Relaxed structures: Sb2SeTe2

In Sb2SeTe2, one Sb atom in 14 (next to 3 Se and 3 Te) was replaced by Ti, Sn or Pb. All runs used one cell of 35 atoms, in which the atoms and the lattice relaxed.

Ti substituting for Sb (next to 3 Se and 3 Te) in Sb2SeTe2 (R3m), 1 in 14, spin-polarized, relaxed in r2SCAN+D3(BJ) (VASP):
{"group": "R3", "cell": {"a": 11.068, "c": 29.894}, "sites": [["Sb", "3a", 0, 0, 0.8263], ["Sb", "9b", 0.0468, 0.8065, 0.6926], ["Sb", "9b", 0.0481, 0.8088, 0.493], ["Sb", "9b", 0.1426, 0.4277, 0.8282], ["Sb", "9b", 0.1445, 0.4238, 0.0264], ["Se", "3a", 0, 0, 0.6442], ["Se", "9b", 0.0489, 0.8098, 0.3107], ["Se", "9b", 0.1607, 0.4506, 0.6498], ["Te", "3a", 0, 0, 0.2198], ["Te", "3a", 0, 0, 0.4253], ["Te", "9b", 0.0452, 0.8173, 0.0895], ["Te", "9b", 0.0486, 0.8106, 0.8851], ["Te", "9b", 0.1412, 0.4298, 0.2179], ["Te", "9b", 0.1422, 0.4279, 0.4257], ["Ti", "3a", 0, 0, 0.0279]]}

Ti substituting for Sb (next to 3 Se and 3 Te) in Sb2SeTe2 (R3m), 1 in 14, spin-polarized, relaxed in rev-vdW-DF2 (VASP):
{"group": "R3", "cell": {"a": 11.176, "c": 29.382}, "sites": [["Sb", "3a", 0, 0, 0.8279], ["Sb", "9b", 0.0455, 0.8058, 0.6916], ["Sb", "9b", 0.0469, 0.8076, 0.4947], ["Sb", "9b", 0.143, 0.4281, 0.8298], ["Sb", "9b", 0.1451, 0.4245, 0.0249], ["Se", "3a", 0, 0, 0.6414], ["Se", "9b", 0.0505, 0.8117, 0.3074], ["Se", "9b", 0.165, 0.4556, 0.6476], ["Te", "3a", 0, 0, 0.2228], ["Te", "3a", 0, 0, 0.4242], ["Te", "9b", 0.0447, 0.8192, 0.0891], ["Te", "9b", 0.0478, 0.81, 0.888], ["Te", "9b", 0.1407, 0.4304, 0.2209], ["Te", "9b", 0.1425, 0.4276, 0.425], ["Ti", "3a", 0, 0, 0.0266]]}

Sn substituting for Sb (next to 3 Se and 3 Te) in Sb2SeTe2 (R3m), 1 in 14, relaxed in r2SCAN+D3(BJ) (VASP):
{"group": "R3", "cell": {"a": 11.085, "c": 30.027}, "sites": [["Sb", "3a", 0, 0, 0.8282], ["Sb", "9b", 0.0456, 0.8084, 0.4939], ["Sb", "9b", 0.0499, 0.8107, 0.6933], ["Sb", "9b", 0.142, 0.4281, 0.0261], ["Sb", "9b", 0.1427, 0.4289, 0.8275], ["Se", "3a", 0, 0, 0.6447], ["Se", "9b", 0.047, 0.8092, 0.311], ["Se", "9b", 0.1398, 0.4249, 0.6438], ["Sn", "3a", 0, 0, 0.0255], ["Te", "3a", 0, 0, 0.2186], ["Te", "3a", 0, 0, 0.4261], ["Te", "9b", 0.0479, 0.8093, 0.8854], ["Te", "9b", 0.0481, 0.8089, 0.0933], ["Te", "9b", 0.1431, 0.4288, 0.426], ["Te", "9b", 0.1435, 0.4281, 0.2187]]}

Sn substituting for Sb (next to 3 Se and 3 Te) in Sb2SeTe2 (R3m), 1 in 14, relaxed in rev-vdW-DF2 (VASP):
{"group": "R3", "cell": {"a": 11.179, "c": 29.628}, "sites": [["Sb", "3a", 0, 0, 0.7415], ["Sb", "9b", 0.0469, 0.2387, 0.2131], ["Sb", "9b", 0.047, 0.2379, 0.409], ["Sb", "9b", 0.1417, 0.7124, 0.7428], ["Sb", "9b", 0.1435, 0.7158, 0.5461], ["Se", "3a", 0, 0, 0.9298], ["Se", "9b", 0.0486, 0.2432, 0.5975], ["Se", "9b", 0.1422, 0.7135, 0.9301], ["Sn", "3a", 0, 0, 0.5478], ["Te", "3a", 0, 0, 0.1454], ["Te", "3a", 0, 0, 0.3498], ["Te", "9b", 0.0475, 0.2377, 0.8122], ["Te", "9b", 0.0485, 0.2381, 0.0165], ["Te", "9b", 0.1423, 0.7143, 0.3497], ["Te", "9b", 0.1424, 0.7146, 0.1449]]}

Pb substituting for Sb (next to 3 Se and 3 Te) in Sb2SeTe2 (R3m), 1 in 14, relaxed in r2SCAN+D3(BJ) (VASP):
{"group": "R3", "cell": {"a": 11.109, "c": 30.159}, "sites": [["Pb", "3a", 0, 0, 0.3083], ["Sb", "3a", 0, 0, 0.1147], ["Sb", "9b", 0.0449, 0.8088, 0.7797], ["Sb", "9b", 0.0532, 0.8152, 0.9797], ["Sb", "9b", 0.1402, 0.4324, 0.3115], ["Sb", "9b", 0.1436, 0.429, 0.1127], ["Se", "3a", 0, 0, 0.9315], ["Se", "9b", 0.0437, 0.8086, 0.5972], ["Se", "9b", 0.1238, 0.4066, 0.9287], ["Te", "3a", 0, 0, 0.5035], ["Te", "3a", 0, 0, 0.7135], ["Te", "9b", 0.0477, 0.8093, 0.1711], ["Te", "9b", 0.0485, 0.8083, 0.3799], ["Te", "9b", 0.1431, 0.4301, 0.7121], ["Te", "9b", 0.1456, 0.4283, 0.5036]]}

Pb substituting for Sb (next to 3 Se and 3 Te) in Sb2SeTe2 (R3m), 1 in 14, relaxed in rev-vdW-DF2 (VASP):
{"group": "R3", "cell": {"a": 11.195, "c": 29.749}, "sites": [["Pb", "3a", 0, 0, 0.9782], ["Sb", "3a", 0, 0, 0.1696], ["Sb", "9b", 0.0432, 0.2365, 0.6417], ["Sb", "9b", 0.0472, 0.2376, 0.8379], ["Sb", "9b", 0.1426, 0.7128, 0.1715], ["Sb", "9b", 0.146, 0.7173, 0.9744], ["Se", "3a", 0, 0, 0.3578], ["Se", "9b", 0.0507, 0.2563, 0.0267], ["Se", "9b", 0.1414, 0.7114, 0.3582], ["Te", "3a", 0, 0, 0.5729], ["Te", "3a", 0, 0, 0.7789], ["Te", "9b", 0.0461, 0.2367, 0.2404], ["Te", "9b", 0.051, 0.2381, 0.4458], ["Te", "9b", 0.141, 0.7151, 0.5726], ["Te", "9b", 0.1425, 0.7141, 0.7784]]}
